Relaxed structures: La2HfO5

The amount of Cl in La2HfO5 was varied, by putting it in place of one O atom (site 1 of 3) in cells of 64 and 16 atoms. In each cell the atoms and the lattice relaxed.

La2HfO5 (C2/c), relaxed in HSEsol:
{"group": "C2/c", "cell": {"a": 11.619, "b": 5.567, "c": 7.818, "beta": 110.44}, "sites": [["Hf", "4a", 0, 0, 0], ["La", "8f", 0.1717, 0.4733, 0.333], ["O", "4e", 0, 0.1351, 0.25], ["O", "8f", 0.1381, 0.2464, 0.0363], ["O", "8f", 0.1471, 0.2424, 0.6026]]}

Cl substituting for O (site 1 of 3) in La2HfO5 (C2/c), 2.5% Cl, spin-polarized, relaxed in HSE06:
{"group": "C2", "cell": {"a": 15.998, "b": 11.263, "c": 11.734, "beta": 110.58}, "sites": [["Cl", "2b", 0, 0.0628, 0.5], ["Hf", "4c", 0.1151, 0.6309, 0.4999], ["Hf", "4c", 0.1242, 0.3713, 0.9972], ["Hf", "4c", 0.1247, 0.8723, 0.0003], ["Hf", "4c", 0.1497, 0.1374, 0.5006], ["La", "4c", 0.0422, 0.3847, 0.6717], ["La", "4c", 0.0425, 0.1337, 0.1755], ["La", "4c", 0.0431, 0.6328, 0.1706], ["La", "4c", 0.0486, 0.867, 0.6809], ["La", "4c", 0.2044, 0.3675, 0.3203], ["La", "4c", 0.2066, 0.8681, 0.3238], ["La", "4c", 0.2068, 0.1133, 0.8245], ["La", "4c", 0.2104, 0.6098, 0.8295], ["O", "2a", 0, 0.3098, 0], ["O", "2a", 0, 0.8075, 0], ["O", "2b", 0, 0.5425, 0.5], ["O", "4c", 0.0722, 0.7469, 0.3439], ["O", "4c", 0.0732, 0.4924, 0.85], ["O", "4c", 0.0737, 0.9929, 0.8529], ["O", "4c", 0.0803, 0.2507, 0.3552], ["O", "4c", 0.1038, 0.2492, 0.8566], ["O", "4c", 0.1071, 0.7466, 0.8645], ["O", "4c", 0.1072, 0.5094, 0.3627], ["O", "4c", 0.1177, 0.0134, 0.3649], ["O", "4c", 0.142, 0.9958, 0.1366], ["O", "4c", 0.1433, 0.4953, 0.1349], ["O", "4c", 0.1483, 0.2506, 0.6372], ["O", "4c", 0.1521, 0.744, 0.6518], ["O", "4c", 0.1738, 0.2505, 0.1425], ["O", "4c", 0.1743, 0.5066, 0.6465], ["O", "4c", 0.1768, 0.7514, 0.1464], ["O", "4c", 0.1842, 0.0112, 0.6434], ["O", "4c", 0.2385, 0.7091, 0.498], ["O", "4c", 0.2499, 0.4339, 0.9987]]}

Cl substituting for O (site 1 of 3) in La2HfO5 (C2/c), 2.5% Cl, spin-polarized, relaxed in PBEsol:
{"group": "C2", "cell": {"a": 15.931, "b": 11.189, "c": 11.648, "beta": 110.68}, "sites": [["Cl", "2b", 0, 0.0666, 0.5], ["Hf", "4c", 0.1153, 0.6299, 0.5], ["Hf", "4c", 0.1244, 0.3716, 0.9973], ["Hf", "4c", 0.1247, 0.8726, 0.0006], ["Hf", "4c", 0.1497, 0.1366, 0.5005], ["La", "4c", 0.0423, 0.3842, 0.6711], ["La", "4c", 0.0424, 0.1347, 0.1743], ["La", "4c", 0.0429, 0.6333, 0.1702], ["La", "4c", 0.0479, 0.87, 0.6805], ["La", "4c", 0.205, 0.3667, 0.3213], ["La", "4c", 0.2064, 0.8676, 0.3245], ["La", "4c", 0.2071, 0.1126, 0.8256], ["La", "4c", 0.2099, 0.6095, 0.8302], ["O", "2a", 0, 0.3099, 0], ["O", "2a", 0, 0.8085, 0], ["O", "2b", 0, 0.5417, 0.5], ["O", "4c", 0.0723, 0.7475, 0.3449], ["O", "4c", 0.0738, 0.4935, 0.8498], ["O", "4c", 0.0742, 0.9943, 0.8533], ["O", "4c", 0.0807, 0.251, 0.3549], ["O", "4c", 0.1028, 0.2492, 0.8552], ["O", "4c", 0.1057, 0.747, 0.8632], ["O", "4c", 0.106, 0.5085, 0.3605], ["O", "4c", 0.1142, 0.0115, 0.3633], ["O", "4c", 0.1435, 0.9963, 0.1387], ["O", "4c", 0.1447, 0.4958, 0.1364], ["O", "4c", 0.1499, 0.2501, 0.639], ["O", "4c", 0.1514, 0.7443, 0.6519], ["O", "4c", 0.1737, 0.2498, 0.1428], ["O", "4c", 0.1742, 0.5054, 0.6467], ["O", "4c", 0.1762, 0.7505, 0.1467], ["O", "4c", 0.1825, 0.0093, 0.6434], ["O", "4c", 0.2384, 0.7089, 0.4988], ["O", "4c", 0.2499, 0.4344, 0.9989]]}

Cl substituting for O (site 1 of 3) in La2HfO5 (C2/c), 2.5% Cl, spin-polarized, relaxed in r2SCAN:
{"group": "C2", "cell": {"a": 16.038, "b": 11.281, "c": 11.726, "beta": 110.68}, "sites": [["Cl", "2b", 0, 0.0673, 0.5], ["Hf", "4c", 0.1152, 0.6306, 0.5], ["Hf", "4c", 0.1243, 0.3714, 0.9972], ["Hf", "4c", 0.1247, 0.8725, 0.0003], ["Hf", "4c", 0.1498, 0.1367, 0.5005], ["La", "4c", 0.0421, 0.3841, 0.6708], ["La", "4c", 0.0423, 0.1341, 0.1742], ["La", "4c", 0.0428, 0.6331, 0.17], ["La", "4c", 0.0478, 0.8689, 0.6798], ["La", "4c", 0.2048, 0.3671, 0.3211], ["La", "4c", 0.2067, 0.8678, 0.3245], ["La", "4c", 0.2073, 0.1126, 0.826], ["La", "4c", 0.2101, 0.6098, 0.8301], ["O", "2a", 0, 0.3113, 0], ["O", "2a", 0, 0.8099, 0], ["O", "2b", 0, 0.544, 0.5], ["O", "4c", 0.0723, 0.7467, 0.3447], ["O", "4c", 0.0736, 0.4924, 0.8499], ["O", "4c", 0.074, 0.9935, 0.8535], ["O", "4c", 0.0807, 0.2503, 0.3551], ["O", "4c", 0.1037, 0.2492, 0.8566], ["O", "4c", 0.1065, 0.7468, 0.8646], ["O", "4c", 0.107, 0.5088, 0.3627], ["O", "4c", 0.1161, 0.0119, 0.3649], ["O", "4c", 0.1426, 0.996, 0.137], ["O", "4c", 0.1435, 0.4956, 0.1346], ["O", "4c", 0.149, 0.2506, 0.6371], ["O", "4c", 0.1515, 0.7442, 0.6514], ["O", "4c", 0.1737, 0.2505, 0.1421], ["O", "4c", 0.1742, 0.5064, 0.6462], ["O", "4c", 0.1764, 0.7512, 0.146], ["O", "4c", 0.1835, 0.0106, 0.6433], ["O", "4c", 0.2385, 0.7071, 0.4986], ["O", "4c", 0.25, 0.433, 0.9992]]}

Cl substituting for O (site 1 of 3) in La2HfO5 (C2/c), 2.5% Cl, spin-polarized, relaxed in HSEsol:
{"group": "C2", "cell": {"a": 15.877, "b": 11.168, "c": 11.633, "beta": 110.61}, "sites": [["Cl", "2b", 0, 0.0658, 0.5], ["Hf", "4c", 0.1148, 0.631, 0.4999], ["Hf", "4c", 0.1243, 0.3715, 0.9972], ["Hf", "4c", 0.1247, 0.8725, 0.0003], ["Hf", "4c", 0.1497, 0.1367, 0.5006], ["La", "4c", 0.0422, 0.3846, 0.671], ["La", "4c", 0.0424, 0.1347, 0.1746], ["La", "4c", 0.0429, 0.6334, 0.1702], ["La", "4c", 0.048, 0.869, 0.6803], ["La", "4c", 0.2049, 0.3667, 0.321], ["La", "4c", 0.2065, 0.8674, 0.3242], ["La", "4c", 0.2071, 0.1121, 0.8256], ["La", "4c", 0.2101, 0.6094, 0.8299], ["O", "2a", 0, 0.3098, 0], ["O", "2a", 0, 0.8079, 0], ["O", "2b", 0, 0.5412, 0.5], ["O", "4c", 0.0726, 0.7475, 0.3442], ["O", "4c", 0.0738, 0.4931, 0.8501], ["O", "4c", 0.0742, 0.9939, 0.8534], ["O", "4c", 0.0807, 0.2508, 0.3554], ["O", "4c", 0.1033, 0.2494, 0.856], ["O", "4c", 0.1061, 0.7471, 0.8636], ["O", "4c", 0.1063, 0.5092, 0.3616], ["O", "4c", 0.1152, 0.0122, 0.364], ["O", "4c", 0.143, 0.9958, 0.1379], ["O", "4c", 0.1443, 0.4953, 0.1359], ["O", "4c", 0.1495, 0.25, 0.6383], ["O", "4c", 0.1521, 0.7442, 0.6523], ["O", "4c", 0.1735, 0.25, 0.1424], ["O", "4c", 0.1741, 0.5061, 0.6461], ["O", "4c", 0.1763, 0.7508, 0.146], ["O", "4c", 0.1827, 0.0097, 0.6431], ["O", "4c", 0.2384, 0.7088, 0.4986], ["O", "4c", 0.25, 0.9348, 0.0008]]}

Cl substituting for O (site 1 of 3) in La2HfO5 (C2/c), 10% Cl, spin-polarized, relaxed in HSE06:
16
Lattice="0 -5.6752 0 5.8914 2.8376 -0.1382 -2.9341 0 7.8585" pbc="T T T"
O 1.556 -4.27 0.291
O 1.544 -1.281 0.685
La 3.278 0.173 1.22
Cl -0.734 -4.967 1.965
La 1.146 -2.665 2.571
O 2.88 1.557 3.106
O 2.869 -1.433 3.5
O -0.018 -1.372 4.192
Hf -1.606 -0.022 4.313
O -0.076 -4.373 4.796
La 1.871 0.021 5.124
O -2.201 -1.164 5.894
La -0.38 -2.816 6.525
O 1.566 -1.535 6.854
Hf 3.097 2.816 7.337
O 1.508 1.466 7.457

Cl substituting for O (site 1 of 3) in La2HfO5 (C2/c), 10% Cl, spin-polarized, relaxed in PBEsol:
16
Lattice="0 -5.6283 0 5.8425 2.8142 -0.131 -2.9014 0 7.7974" pbc="T T T"
O 1.546 -4.23 0.314
O 1.53 -1.289 0.676
La 3.269 0.14 1.205
Cl -0.725 -4.98 1.949
La 1.123 -2.674 2.563
O 2.861 1.525 3.092
O 2.846 -1.416 3.454
O 0.009 -1.359 4.197
Hf -1.584 -0.015 4.269
O -0.063 -4.297 4.716
La 1.864 0.039 5.084
O -2.176 -1.14 5.848
La -0.373 -2.775 6.481
O 1.554 -1.483 6.849
Hf 3.074 2.799 7.296
O 1.482 1.456 7.368

Cl substituting for O (site 1 of 3) in La2HfO5 (C2/c), 10% Cl, spin-polarized, relaxed in r2SCAN:
16
Lattice="0 -5.6728 0 5.8819 2.8364 -0.1439 -2.9366 0 7.8727" pbc="T T T"
O 1.553 -4.266 0.306
O 1.546 -1.287 0.674
La 3.289 0.156 1.218
Cl -0.734 -5.029 1.968
La 1.125 -2.68 2.574
O 2.868 1.549 3.118
O 2.861 -1.43 3.486
O -0.023 -1.373 4.222
Hf -1.608 -0.013 4.317
O -0.081 -4.35 4.775
La 1.868 0.033 5.129
O -2.202 -1.134 5.905
La -0.391 -2.803 6.536
O 1.558 -1.514 6.891
Hf 3.085 2.823 7.348
O 1.5 1.463 7.443

Cl substituting for O (site 1 of 3) in La2HfO5 (C2/c), 10% Cl, spin-polarized, relaxed in HSEsol:
16
Lattice="0 -5.6147 0 5.8341 2.8074 -0.1237 -2.8883 0 7.7709" pbc="T T T"
O 1.541 -4.222 0.317
O 1.522 -1.281 0.672
La 3.264 0.137 1.202
Cl -0.722 -4.971 1.943
La 1.126 -2.67 2.559
O 2.868 1.526 3.09
O 2.849 -1.414 3.444
O 0.009 -1.352 4.188
Hf -1.578 -0.012 4.259
O -0.053 -4.287 4.693
La 1.868 0.038 5.073
O -2.166 -1.144 5.828
La -0.366 -2.769 6.459
O 1.555 -1.48 6.839
O 1.493 1.455 7.344
Hf 3.079 2.795 7.273
